Hexagonal Eu4Zn3Si5 from first principles

The starting structure is that of Sr4Zn3Si5 (P-6m2), with Sr replaced by Eu.

Method
VASP relaxed the atoms and the lattice in PBE+U, with PBE PAW potentials (Si, Zn, Eu), a 520 eV cutoff, Gaussian smearing of 0.1 eV, U = 6 eV on Eu f and 7×7×1 k-points along the computed cell's own vectors. The spins are collinear and spin–orbit coupling is left out, so no moment has an orbital part. An atom's moment is the part within a sphere round it, so the atoms' moments needn't add up to the cell's. In a test, a search of spin orders like the one below ended with antiparallel spins for three in four known antiferromagnets, and with parallel ones for seven in eight ferromagnets.

Computing times, on virtual CPUs of a shared Intel Xeon server
Method | k-points | Work | Runs | Total CPU time
PBE+U (VASP) | 7×7×1 | 1 cell of 24 atoms, relaxed | 9 | 61 h
A total includes any relaxation, mostly from another method's geometry, and further runs for band edges, spin states, other properties or references, whose cells and meshes can differ.

The PBE+U formation energy is against the pure elements, each relaxed by the same method, and has no fitted corrections. In a test on known compounds, such values lay typically 0.05 eV per atom from measured enthalpies, and over 0.18 in one case of ten. It doesn't show whether the crystal is stable against other compounds.

Structure
The crystal is hexagonal (P-6m2). Its 24-atom cell in JSON:
{"lattice_angstrom": [[4.2234, 0.0, 0.0], [-2.1117, 3.6575, 0.0], [0.0, 0.0, 35.7827]], "species": ["Si", "Si", "Si", "Si", "Si", "Si", "Si", "Si", "Si", "Si", "Zn", "Zn", "Zn", "Zn", "Zn", "Zn", "Eu", "Eu", "Eu", "Eu", "Eu", "Eu", "Eu", "Eu"], "fractional": [[0.6667, 0.3333, 0.1253], [0.6667, 0.3333, 0.3747], [0.0, 0.0, 0.0], [0.0, 0.0, 0.25], [0.6667, 0.3333, 0.0], [0.6667, 0.3333, 0.6253], [0.6667, 0.3333, 0.8747], [0.0, 0.0, 0.5], [0.0, 0.0, 0.75], [0.6667, 0.3333, 0.5], [0.6667, 0.3333, 0.25], [0.0, 0.0, 0.1241], [0.0, 0.0, 0.3759], [0.6667, 0.3333, 0.75], [0.0, 0.0, 0.6241], [0.0, 0.0, 0.8759], [0.3333, 0.6667, 0.0632], [0.3333, 0.6667, 0.3125], [0.3333, 0.6667, 0.1875], [0.3333, 0.6667, 0.4368], [0.3333, 0.6667, 0.5632], [0.3333, 0.6667, 0.8125], [0.3333, 0.6667, 0.6875], [0.3333, 0.6667, 0.9368]]}

Spin moments in μB, in the same order of atoms:
PBE+U: −0.04 −0.04 0.00 −0.04 0.00 0.04 0.04 0.00 0.04 0.00 0.00 0.00 0.00 0.00 0.00 0.00 6.71 6.72 6.72 6.71 −6.71 −6.72 −6.72 −6.71

Results
Net spin moment of the 24-atom cell: PBE+U gives 0.00 μB
Formation energy: PBE+U gives −0.435 eV/atom
Volume: PBE+U gives 23.03 Å³ per atom

In PBE+U the state given has antiparallel spins that cancel, and no gap or one of under 0.1 eV. Its spins started with sizes of 7 μB on Eu. The cell was doubled to hold this order. The crystal was first relaxed from a start with parallel spins, and two other patterns of signs were then tried at that geometry. The lower lay 1 meV per atom of Eu below the first state, so it was relaxed in its turn and is the one given. The first had parallel spins, with a net moment of 56.53 μB for this cell. So small a difference leaves the true order open. The relaxation kept the symmetry of the atoms and their starting spins. Any distortions of under 0.02 Å were then averaged out.